Tetragonal FeSb2F12 from first principles

The starting structure is that of MnAs2F12 (I-42d), with Mn replaced by Fe, and As replaced by Sb.

VASP relaxed the atoms and the lattice in PBE+U, with PBE PAW potentials (F, Fe_pv, Sb), a 520 eV cutoff, Gaussian smearing of 0.05 eV, U = 5.3 eV on Fe d and 4×4×4 k-points along the computed cell's own vectors. r2SCAN was run once at that geometry, with no U, from the same starting spins. The spins are collinear and spin–orbit coupling is left out, so no moment has an orbital part. An atom's moment is the part within a sphere round it, so the atoms' moments needn't add up to the cell's. In a test, such moments on V to Ni lay typically 0.2 to 0.4 μB from measured ordered moments. In a test, a search of spin orders like the one below ended with antiparallel spins for three in four known antiferromagnets, and with parallel ones for seven in eight ferromagnets.

Computing times, on virtual CPUs of a shared Intel Xeon server
Method | k-points | Work | Runs | Total CPU time
PBE+U (VASP) | 4×4×4 | 1 cell of 30 atoms, relaxed | 5 | 8.9 h
r2SCAN (VASP) | 4×4×4 | 1 cell of 30 atoms, fixed geometry | 1 | 4.6 h
A total includes any relaxation, mostly from another method's geometry, and further runs for band edges, spin states, other properties or references, whose cells and meshes can differ.

The PBE+U formation energy is against the pure elements, each relaxed by the same method but with no U on Fe. It includes the fitted corrections of Wang et al. (2021) that the Materials Project uses: −0.462 eV for each F and −2.256 eV for each Fe. In a test on known compounds, such values lay typically 0.05 eV per atom from measured enthalpies, and over 0.18 in one case of ten. It doesn't show whether the crystal is stable against other compounds.

The crystal is tetragonal (I-42d). Its 30-atom cell in extended XYZ format, in Å:
30
Lattice="-3.9415 3.9415 8.0809 3.9415 -3.9415 8.0809 3.9415 3.9415 -8.0809" pbc="T T T"
F 0.307 1.383 3.348
F 3.635 2.558 -4.733
F -1.383 3.635 7.389
F 2.558 4.248 4.733
F 1.383 -0.307 12.813
F -0.307 5.325 0.692
F 5.154 0.264 2.041
F 4.206 -1.213 6.04
F 3.677 1.213 6.04
F 1.213 -0.264 10.08
F 2.729 4.206 1.999
F 2.729 -0.264 2.041
F 3.677 2.729 -1.999
F 0.264 1.213 6.082
F 0.429 2.033 8.65
F 2.033 -0.429 7.512
F 1.908 4.37 -0.569
F 0.429 1.908 11.552
F 3.513 2.033 3.471
F 3.513 1.908 0.569
F 1.908 -0.429 4.609
F 2.033 4.37 -3.471
F 1.383 4.248 7.389
F 0.307 2.558 0.692
Fe 3.941 0 4.04
Fe 0 0 8.081
Sb 0 0 4.585
Sb 0 0 11.577
Sb 3.941 0 7.536
Sb 3.941 0 0.545

Spin moments in μB, in the same order of atoms:
PBE+U: 0.00 0.00 0.00 0.00 0.00 0.00 0.01 0.01 0.01 0.01 0.01 0.01 0.01 0.01 0.01 0.01 0.01 0.01 0.01 0.01 0.01 0.01 0.00 0.00 3.81 3.81 0.00 0.00 0.00 0.00
r2SCAN: 0.00 0.00 0.00 0.00 0.00 0.00 0.02 0.02 0.02 0.02 0.02 0.02 0.02 0.02 0.02 0.02 0.02 0.02 0.02 0.02 0.02 0.02 0.00 0.00 3.74 3.74 0.00 0.00 0.00 0.00

Property | Method and value
Net spin moment of the 30-atom cell | PBE+U gives 8.00 μB, r2SCAN gives 8.01 μB
Formation energy | PBE+U gives −2.641 eV/atom
Volume | PBE+U gives 16.74 Å³ per atom

In PBE+U the state given has parallel spins, and a gap at the computed k-points. Its spins started with sizes of 5 μB on Fe. The crystal was first relaxed from a start with parallel spins, and one other pattern of signs was then tried at that geometry. The first state is the one given. The other had antiparallel spins that cancel, and lay within 1 meV per atom of Fe of it, above or below. So small a difference leaves the true order open. The relaxation kept the symmetry of the atoms and their starting spins. Any distortions of under 0.02 Å were then averaged out.